Tetragonal Ru4CuGa5 from first principles

Ru4CuGa5 was derived from Ru4AuGa5 (P4/mmm) by replacing Au by Cu.

Structure relaxed by r2SCAN in our DFT code. Also run on that structure: the hybrid HSE06 (our DFT code). Relaxed separately: PBEsol (our DFT code) and the machine-learned potential PET-MAD-S 1.6.

Computing times, on virtual CPUs of a shared AMD EPYC server
Method | k-points | One run
r2SCAN (our DFT code) | 10×10×2 | 55 s on 1 CPU
r2SCAN (VASP) | 10×10×2 | not given
PBEsol (our DFT code) | 10×10×2 | 28 s on 1 CPU
r2SCAN+SOC (our DFT code) | 10×10×2 | 65 s on 2 CPUs
HSE06 (our DFT code) | 10×10×2 | 49 s on 6 CPUs
HISS (our DFT code) | 10×10×2 | 42 s on 6 CPUs
PET-MAD-S 1.6 | n/a | under 1 s on 1 CPU
One run is the wall time to compute the 10-atom cell from scratch, at fixed geometry with those k-points, plus any analysis of its bands, orbitals and charges, which differs between methods.

HSE06 tends to make a metal's bands too wide and its moments too large, so a GGA is often nearer to measurement. The density of states is a broadened average over interpolated bands, and can be 20% or more from the value at the Fermi level itself.

The crystal is tetragonal (P4/mmm). Its primitive cell in extended XYZ format, in Å:
10
Lattice="3.0382 0 0 0 3.0382 0 0 0 14.5473" pbc="T T T"
Ga 1.519 1.519 7.274
Ga 1.519 1.519 1.452
Ga 1.519 1.519 13.095
Ga 1.519 1.519 4.323
Ga 1.519 1.519 10.224
Ru 0 0 2.796
Ru 0 0 11.751
Ru 0 0 5.789
Ru 0 0 8.758
Cu 0 0 0

At 0 K, PBEsol finds no imaginary vibration at the zone centre.

Property | r2SCAN | HSE06 | PBEsol | PET-MAD-S 1.6
Formation energy (eV/atom) | −0.293 | n/a | −0.278 | −0.316
Volume per atom (Å³) | 13.43 | n/a | 13.30 | 13.42
Bulk modulus (GPa) | n/a | n/a | 201 | 167
Density of states at E_F (states/eV per atom) | 0.58 | 0.36 | 0.63 | n/a
Shear modulus (GPa) | n/a | n/a | 85 | 76
Debye temperature from elasticity (K) | n/a | n/a | 405 | 384
Highest phonon at Γ (cm⁻¹) | n/a | n/a | 237 | 235

It has no band gap in r2SCAN, and the states at the Fermi level are mainly Ru d. It has none in HSE06 or HISS either.